Relaxed structures: GePbCSn

Hydrostatic pressure was applied to GePbCSn. The atoms and the lattice relaxed at each pressure.

GePbCSn (P3m1), at 1 GPa, relaxed in rev-vdW-DF2 (VASP):
{"group": "P3m1", "cell": {"a": 3.61, "c": 16.053}, "sites": [["C", "1a", 0, 0, 0.2254], ["C", "1c", "2/3", "1/3", 0.0451], ["Ge", "1b", "1/3", "2/3", 0.8131], ["Ge", "1c", "2/3", "1/3", 0.4707], ["Pb", "1b", "1/3", "2/3", 0.9885], ["Pb", "1c", "2/3", "1/3", 0.669], ["Sn", "1a", 0, 0, 0.3613], ["Sn", "1c", "2/3", "1/3", 0.1789]]}

GePbCSn (P3m1), at 2 GPa, relaxed in rev-vdW-DF2 (VASP):
{"group": "P3m1", "cell": {"a": 3.588, "c": 15.974}, "sites": [["C", "1a", 0, 0, 0.2258], ["C", "1c", "2/3", "1/3", 0.0448], ["Ge", "1b", "1/3", "2/3", 0.8126], ["Ge", "1c", "2/3", "1/3", 0.4722], ["Pb", "1b", "1/3", "2/3", 0.9877], ["Pb", "1c", "2/3", "1/3", 0.668], ["Sn", "1a", 0, 0, 0.362], ["Sn", "1c", "2/3", "1/3", 0.1788]]}

GePbCSn (P3m1), at 4 GPa, relaxed in rev-vdW-DF2 (VASP):
{"group": "P3m1", "cell": {"a": 3.549, "c": 15.847}, "sites": [["C", "1a", 0, 0, 0.2264], ["C", "1c", "2/3", "1/3", 0.0445], ["Ge", "1b", "1/3", "2/3", 0.8119], ["Ge", "1c", "2/3", "1/3", 0.4746], ["Pb", "1b", "1/3", "2/3", 0.9864], ["Pb", "1c", "2/3", "1/3", 0.6667], ["Sn", "1a", 0, 0, 0.3628], ["Sn", "1c", "2/3", "1/3", 0.1787]]}
